Relaxed structures: TiSe

In TiSe, every Ti atom was replaced by V, Zr or Hf. Each began in the structure of TiSe, and the atoms and the lattice relaxed within its symmetry.

TiSe (P-6m2), relaxed in BEEF-vdW (VASP):
{"group": "P-6m2", "cell": {"a": 3.432, "c": 3.408}, "sites": [["Se", "1d", "1/3", "2/3", 0.5], ["Ti", "1a", 0, 0, 0]]}

TiSe (P-6m2), relaxed in r2SCAN+rVV10 (VASP):
{"group": "P-6m2", "cell": {"a": 3.409, "c": 3.38}, "sites": [["Se", "1d", "1/3", "2/3", 0.5], ["Ti", "1a", 0, 0, 0]]}

TiSe (P-6m2), relaxed in HSE12 (VASP):
{"group": "P-6m2", "cell": {"a": 3.371, "c": 3.35}, "sites": [["Se", "1d", "1/3", "2/3", 0.5], ["Ti", "1a", 0, 0, 0]]}

VSe (P-6m2), relaxed in r2SCAN (VASP):
{"group": "P-6m2", "cell": {"a": 3.314, "c": 3.249}, "sites": [["Se", "1d", "1/3", "2/3", 0.5], ["V", "1a", 0, 0, 0]]}

VSe (P-6m2), relaxed in PBEsol (VASP):
{"group": "P-6m2", "cell": {"a": 3.277, "c": 3.224}, "sites": [["Se", "1d", "1/3", "2/3", 0.5], ["V", "1a", 0, 0, 0]]}

VSe (P-6m2), relaxed in BEEF-vdW (VASP):
{"group": "P-6m2", "cell": {"a": 3.333, "c": 3.276}, "sites": [["Se", "1d", "1/3", "2/3", 0.5], ["V", "1a", 0, 0, 0]]}

VSe (P-6m2), relaxed in LDA (GPAW):
{"group": "P-6m2", "cell": {"a": 3.253, "c": 3.196}, "sites": [["Se", "1d", "1/3", "2/3", 0.5], ["V", "1a", 0, 0, 0]]}

VSe (P-6m2), relaxed in r2SCAN+rVV10 (VASP):
{"group": "P-6m2", "cell": {"a": 3.304, "c": 3.245}, "sites": [["Se", "1d", "1/3", "2/3", 0.5], ["V", "1a", 0, 0, 0]]}

ZrSe (P-6m2), relaxed in BEEF-vdW (VASP):
{"group": "P-6m2", "cell": {"a": 3.583, "c": 3.662}, "sites": [["Se", "1d", "1/3", "2/3", 0.5], ["Zr", "1a", 0, 0, 0]]}

HfSe (P-6m2), relaxed in r2SCAN (VASP):
{"group": "P-6m2", "cell": {"a": 3.51, "c": 3.604}, "sites": [["Hf", "1a", 0, 0, 0], ["Se", "1d", "1/3", "2/3", 0.5]]}

HfSe (P-6m2), relaxed in PBEsol (VASP):
{"group": "P-6m2", "cell": {"a": 3.471, "c": 3.593}, "sites": [["Hf", "1a", 0, 0, 0], ["Se", "1d", "1/3", "2/3", 0.5]]}

HfSe (P-6m2), relaxed in BEEF-vdW (VASP):
{"group": "P-6m2", "cell": {"a": 3.516, "c": 3.66}, "sites": [["Hf", "1a", 0, 0, 0], ["Se", "1d", "1/3", "2/3", 0.5]]}

HfSe (P-6m2), relaxed in LDA (GPAW):
{"group": "P-6m2", "cell": {"a": 3.451, "c": 3.561}, "sites": [["Hf", "1a", 0, 0, 0], ["Se", "1d", "1/3", "2/3", 0.5]]}

HfSe (P-6m2), relaxed in r2SCAN+rVV10 (VASP):
{"group": "P-6m2", "cell": {"a": 3.5, "c": 3.6}, "sites": [["Hf", "1a", 0, 0, 0], ["Se", "1d", "1/3", "2/3", 0.5]]}

HfSe (P-6m2), relaxed in HSE12 (VASP):
{"group": "P-6m2", "cell": {"a": 3.488, "c": 3.576}, "sites": [["Hf", "1a", 0, 0, 0], ["Se", "1d", "1/3", "2/3", 0.5]]}

VSe (P-6m2), held on the lattice of TiSe, relaxed in r2SCAN (VASP):
{"group": "P-6m2", "cell": {"a": 3.421, "c": 3.384}, "sites": [["Se", "1d", "1/3", "2/3", 0.5], ["V", "1a", 0, 0, 0]]}

VSe (P-6m2), held on the lattice of TiSe, relaxed in PBEsol (VASP):
{"group": "P-6m2", "cell": {"a": 3.371, "c": 3.359}, "sites": [["Se", "1d", "1/3", "2/3", 0.5], ["V", "1a", 0, 0, 0]]}

VSe (P-6m2), held on the lattice of TiSe, relaxed in BEEF-vdW (VASP):
{"group": "P-6m2", "cell": {"a": 3.432, "c": 3.408}, "sites": [["Se", "1d", "1/3", "2/3", 0.5], ["V", "1a", 0, 0, 0]]}

VSe (P-6m2), held on the lattice of TiSe, relaxed in LDA (GPAW):
{"group": "P-6m2", "cell": {"a": 3.34, "c": 3.328}, "sites": [["Se", "1d", "1/3", "2/3", 0.5], ["V", "1a", 0, 0, 0]]}

VSe (P-6m2), held on the lattice of TiSe, relaxed in r2SCAN+rVV10 (VASP):
{"group": "P-6m2", "cell": {"a": 3.409, "c": 3.38}, "sites": [["Se", "1d", "1/3", "2/3", 0.5], ["V", "1a", 0, 0, 0]]}
